Relaxed structures: BaTiS3

In BaTiS3, every S atom was replaced by O or Te. Each began in the structure of BaTiS3, and the atoms and the lattice relaxed within its symmetry.

BaTiO3 (P63/mmc), unstable to distortion according to a learned potential, relaxed in PBE (VASP):
{"group": "P6_3/mmc", "cell": {"a": 5.859, "c": 5.099}, "sites": [["Ba", "2d", "1/3", "2/3", 0.75], ["O", "6h", 0.1495, 0.2991, 0.25], ["Ti", "2a", 0, 0, 0]]}
